Computed properties of Cu3ZnF8 (Cmmm)

This crystal was modelled from Mg3ZnF8 (Cmmm; itself made from MgF2 by substitution) by replacing Mg by Cu.

Method
PBEsol: plane-wave DFT (VASP), gave the structure
SevenNet-l3i5: machine-learned potential, relaxed for itself

Computing times, on virtual CPUs of a shared server
Method | k-points | One run
PBEsol (VASP) | 6×6×5 | 5.7 min on 2 CPUs
SevenNet-l3i5 | n/a | 1.2 s on 1 CPU
One run is the wall time to compute the 12-atom cell from scratch, at fixed geometry with those k-points, plus any analysis of its bands, orbitals and charges, which differs between methods.

A machine-learned potential finds that this structure, once disturbed, distorts and gains at least 8 meV per atom. The density of states is a broadened average over interpolated bands, and can be 20% or more from the value at the Fermi level itself. PBEsol often misses the gap of magnetic compounds like this one. The spins were started parallel, and another order may lie lower.

Structure
The crystal is orthorhombic (Cmmm). Its primitive cell in POSCAR format:
Cu3ZnF8
1.0
3.2927 -3.3067 0
3.2927 3.3067 0
0 0 6.2319
F Cu Zn
8 3 1
Direct
0.3024 0.6976 0.754
0.8032 0.8032 0
0.6976 0.3024 0.754
0.1968 0.1968 0
0.3024 0.6976 0.246
0.806 0.806 0.5
0.6976 0.3024 0.246
0.194 0.194 0.5
0.5 0.5 0
0 0 0.7516
0 0 0.2484
0.5 0.5 0.5

Properties
Method | Formation energy (eV/atom) | Spin moment per atom (μB) | Volume per atom (Å³) | Density of states within 0.4 eV of E_F (states/eV per atom)
PBEsol | −1.682 | 0.25 | 11.31 | 0.43
SevenNet-l3i5 | −1.736 | n/a | 11.76 | n/a

It has no band gap in PBEsol, and the states at the Fermi level are mainly Cu d.

Stability
At 0 K, SevenNet-l3i5 finds it unstable against strain.